Trigonal Zr2CuZn6 from first principles

The starting structure is a calculated one from the Alexandria database (agm003506503).

How was it computed?
r2SCAN: meta-GGA DFT (our DFT code), gave the structure
HSE06: hybrid DFT (our DFT code), relaxed for itself
PBEsol: plane-wave DFT (our DFT code), relaxed for itself

Computing times, on virtual CPUs of a shared AMD EPYC server
Method | k-points | One run
r2SCAN (our DFT code) | 7×7×6 | 51 s on 1 CPU
r2SCAN (VASP) | 7×7×6 | not given
PBEsol (our DFT code) | 7×7×6 | 37 s on 1 CPU
r2SCAN+rVV10 (our DFT code) | 7×7×6 | 37 s on 1 CPU
HSE06 (our DFT code) | 7×7×6 | 44 s on 8 CPUs
One run is the wall time to compute the 9-atom cell from scratch, at fixed geometry with those k-points, plus any analysis of its bands, orbitals and charges, which differs between methods.

The resistivity is only the part that phonons cause in a perfect, ordered crystal, by the Boltzmann equation with harmonic phonons and no thermal expansion. In tests, half of 74 compounds measured 1.1 to 2 times r2SCAN's value, or 1.2 to 2.1 times PBEsol's, in part from their defects. A quarter measured more, carbides often several times as much, and a few about a third less than was computed. The mean over directions is the inverse of the mean conductivity, and is near a polycrystal's value. HSE06 tends to make a metal's bands too wide and its moments too large, so a GGA is often nearer to measurement.

Where are the atoms?
The crystal is trigonal (P-3m1). Its primitive cell in extended XYZ format, in Å:
9
Lattice="5.4243 0 0 -2.7122 4.6976 0 0 0 5.5255" pbc="T T T"
Cu 0 0 0
Zn -1.281 3.871 3.728
Zn 3.993 0.826 1.798
Zn 0 1.652 3.728
Zn 2.712 3.045 1.798
Zn 1.281 3.871 3.728
Zn 1.431 0.826 1.798
Zr 0 3.132 0.747
Zr 2.712 1.566 4.779

What does the calculation predict?
Formation energy (eV/atom): r2SCAN gives −0.242, HSE06 gives −0.196, PBEsol gives −0.227
Volume per atom (Å³): r2SCAN gives 15.64, HSE06 gives 16.15, PBEsol gives 15.32
Resistivity from phonons at 300 K (mean over directions), in μΩ cm: PBEsol gives 33.4
Bulk modulus (GPa): PBEsol gives 116

It has no band gap in r2SCAN, and the states at the Fermi level are mainly Zr d and Zn p. It has none in HSE06 either.

What is known of its stability?
At 0 K, PBEsol finds no imaginary vibration in a supercell of 72 atoms.